Relaxed structures: HfWC

One point defect at a time was put into HfWC: C vacancy; O interstitial. The perfect cell has 27 atoms. Its lattice was held, and the atoms relaxed.

A neutral C vacancy in HfWC (P3m1), 27-atom cell, relaxed in r2SCAN (VASP):
{"group": "R3m", "cell": {"a": 9.331, "c": 15.017}, "sites": [["C", "3a", 0, 0, 0.3312], ["C", "3a", 0, 0, 0.6613], ["C", "18c", 0.0007, 0.3323, 0.9957], ["Hf", "9b", 0.2195, 0.439, 0.7569], ["Hf", "9b", 0.2215, 0.4429, 0.0862], ["Hf", "9b", 0.222, 0.111, 0.7511], ["W", "9b", 0.1066, 0.5533, 0.2503], ["W", "9b", 0.1103, 0.2205, 0.2512], ["W", "9b", 0.1105, 0.2211, 0.9164]]}

A neutral O interstitial in HfWC (P3m1), 27-atom cell, relaxed in r2SCAN (VASP):
{"group": "R3m", "cell": {"a": 9.331, "c": 15.017}, "sites": [["C", "3a", 0, 0, 0.3354], ["C", "3a", 0, 0, 0.6614], ["C", "3a", 0, 0, 0.8542], ["C", "18c", 0.0007, 0.3357, 0.6672], ["Hf", "9b", 0.2196, 0.1098, 0.7542], ["Hf", "9b", 0.2203, 0.4406, 0.7616], ["Hf", "9b", 0.2221, 0.111, 0.4246], ["O", "3a", 0, 0, 0.0315], ["W", "9b", 0.1041, 0.552, 0.5853], ["W", "9b", 0.1089, 0.5545, 0.2551], ["W", "9b", 0.1104, 0.2209, 0.256]]}

A neutral O interstitial in HfWC (P3m1), 27-atom cell, relaxed in PBEsol (VASP):
{"group": "R3m", "cell": {"a": 9.278, "c": 14.965}, "sites": [["C", "3a", 0, 0, 0.3355], ["C", "3a", 0, 0, 0.6609], ["C", "3a", 0, 0, 0.8521], ["C", "18c", 0.0004, 0.3349, 0.6673], ["Hf", "9b", 0.2199, 0.1099, 0.7541], ["Hf", "9b", 0.2201, 0.4402, 0.761], ["Hf", "9b", 0.2219, 0.111, 0.4246], ["O", "3a", 0, 0, 0.0281], ["W", "9b", 0.106, 0.553, 0.5872], ["W", "9b", 0.1088, 0.5544, 0.2552], ["W", "9b", 0.1103, 0.2205, 0.2564]]}
